Relaxed structures: ZrHgS2

One point defect at a time was put into ZrHgS2: Hg-on-Zr antisite; Hg vacancy. The perfect cell has 28 atoms. Its lattice was held, and the atoms relaxed.

ZrHgS2 (R-3m), relaxed in PBEsol (Quantum ESPRESSO):
{"group": "R-3m", "cell": {"a": 3.579, "c": 25.356}, "sites": [["Hg", "3a", 0, 0, 0], ["S", "6c", 0, 0, 0.2253], ["Zr", "3b", 0, 0, 0.5]]}

A neutral Hg-on-Zr antisite in ZrHgS2 (R-3m), 28-atom cell, relaxed in PBEsol (Quantum ESPRESSO):
28
Lattice="-7.1585 -6.1994 0 1.7896 -9.2991 0 -1.7896 -5.1662 8.452" pbc="T T T"
Hg -3.525 -12.262 0.018
Hg -4.974 -6.021 0.114
Hg -1.588 -3.055 0.053
Hg -1.602 -9.148 0.231
S -5.151 -11.246 2.617
S -1.512 -11.248 2.648
S -3.272 -8.166 2.583
S 0.302 -8.153 2.647
S -1.573 -5.055 2.631
S -6.922 -8.102 2.714
S -3.344 -14.393 2.776
Zr -3.317 -10.121 4.03
Zr -5.111 -13.31 4.128
Zr -1.608 -13.322 4.1
Zr -6.907 -10.167 4.06
Zr 0.309 -10.25 4.145
Zr -1.565 -7.136 4.071
S -3.319 -12.279 5.586
S 0.262 -12.264 5.613
S -6.942 -12.249 5.559
S -1.627 -9.163 5.589
Hg -5.294 -7.103 5.689
S -3.086 -5.954 5.731
S -5.109 -9.535 5.752
S -5.54 -15.112 5.913
Hg -1.192 -11.375 8.295
Hg -4.042 -11.272 8.303
Hg -0.501 -14.716 8.367

A neutral Hg vacancy in ZrHgS2 (R-3m), 28-atom cell, relaxed in PBEsol (Quantum ESPRESSO):
{"group": "R-3", "cell": {"a": 9.47, "c": 25.356}, "sites": [["Hg", "18f", 0.0256, 0.8108, 0.667], ["S", "6c", 0, 0, 0.2236], ["S", "18f", 0.0489, 0.8064, 0.8926], ["S", "18f", 0.0503, 0.8112, 0.4416], ["Zr", "3b", 0, 0, 0.5], ["Zr", "18f", 0.0473, 0.8095, 0.165]]}
